Crystal record: HgMgSeTe (P-4m2)

HgMgSeTe was modelled from HgZnSeTe (P-4m2; itself made from ZnTe by substitution) by replacing Zn by Mg.

Method
We optimised the atoms and lattice with plane-wave r2SCAN in VASP, keeping the symmetry. We then ran the hybrid HSE06 (VASP) on the result. For comparison we relaxed it with PBEsol (VASP).

Computing times, on virtual CPUs of a shared Intel Xeon server
Method | k-points | One run
r2SCAN (VASP) | 9×9×3 | not given
r2SCAN (GPAW) | 9×9×3 | 2.5 min on 8 CPUs
PBEsol (VASP) | 9×9×3 | not given
LAK (VASP) | 9×9×3 | not given
HSE06 (VASP) | 5×5×2 | not given
One run is the wall time to compute the 8-atom cell from scratch, at fixed geometry with those k-points, plus any analysis of its bands, orbitals and charges, which differs between methods.

Spin-orbit coupling is left out of the properties listed below, though the crystal holds Hg and Te.

Properties
Band gap (eV): r2SCAN gives 0.88, HSE06 gives 1.27, PBEsol gives 0.46
Formation energy (eV/atom): r2SCAN gives −0.716, PBEsol gives −0.572
Volume per atom (Å³): r2SCAN gives 31.05, PBEsol gives 30.57
Harmonic-mean electron mass (m_e): r2SCAN gives 0.101, PBEsol gives 0.060
Harmonic-mean hole mass (m_e): r2SCAN gives 0.24, PBEsol gives 0.15

In r2SCAN the gap is direct; the valence edge is mainly Te p and Se p.

Stability
At 0 K, the machine-learned potential PET-OMat-S finds no imaginary vibration in a supercell of 32 atoms.

Structure
The crystal is tetragonal (P-4m2). Its primitive cell in JSON:
{"lattice_angstrom": [[4.4844, 0.0, 0.0], [0.0, 4.4844, 0.0], [0.0, 0.0, 12.3528]], "species": ["Mg", "Mg", "Se", "Se", "Te", "Te", "Hg", "Hg"], "fractional": [[0.5, 0.5, 0.5], [0.5, 0.5, 0.0], [0.0, 0.5, 0.3944], [0.5, 0.0, 0.6056], [0.0, 0.5, 0.8676], [0.5, 0.0, 0.1324], [0.0, 0.0, 0.2715], [0.0, 0.0, 0.7285]]}

Hg has 2 Se at 2.71 and 2 Te at 2.82 Å.